Crystal record: HfCrGa4 (Pmmm)

HfCrGa4 was modelled from HfVGa4 (Pmmm; itself made from HfB2 by substitution) by replacing V by Cr.

How was it computed?
PBE: plane-wave DFT (GPAW), gave the structure
PET-OMat-S: machine-learned potential, relaxed for itself

Computing times, on virtual CPUs of a shared server
Method | k-points | One run
PBE (GPAW) | 9×12×4 | 2.5 min on 4 CPUs
PET-OMat-S | n/a | under 1 s on 1 CPU
One run is the wall time to compute the 6-atom cell from scratch, at fixed geometry with those k-points, plus any analysis of its bands, orbitals and charges, which differs between methods.

The density of states is a broadened average over interpolated bands, and can be 20% or more from the value at the Fermi level itself. Bulk HfCrGa4 was computed with parallel spins. At its relaxed geometry under PBE, the lower of two antiparallel starts ends about 35 meV per magnetic atom higher, and no other order was tried.

Where are the atoms?
The crystal is orthorhombic (Pmmm). Its primitive cell in JSON:
{"lattice_angstrom": [[4.205, 0.0, 0.0], [0.0, 2.9671, 0.0], [0.0, 0.0, 8.1509]], "species": ["Cr", "Ga", "Ga", "Ga", "Ga", "Hf"], "fractional": [[0.0, 0.0, 0.0], [0.5, 0.5, 0.1563], [0.0, 0.5, 0.3291], [0.0, 0.5, 0.6709], [0.5, 0.5, 0.8437], [0.5, 0.0, 0.5]]}

What does the calculation predict?
Property | PBE | PET-OMat-S
Formation energy (eV/atom) | −0.058 | −0.044
Spin moment per atom (μB) | 0.56 | n/a
Volume per atom (Å³) | 16.95 | 16.67
Bulk modulus (GPa) | n/a | 79
Density of states at E_F (states/eV per atom) | 0.40 | n/a

It has no band gap in PBE, and the states at the Fermi level are mainly Cr d and Hf d.

What is known of its stability?
At 0 K, PET-OMat-S finds no imaginary vibration in a supercell of 48 atoms.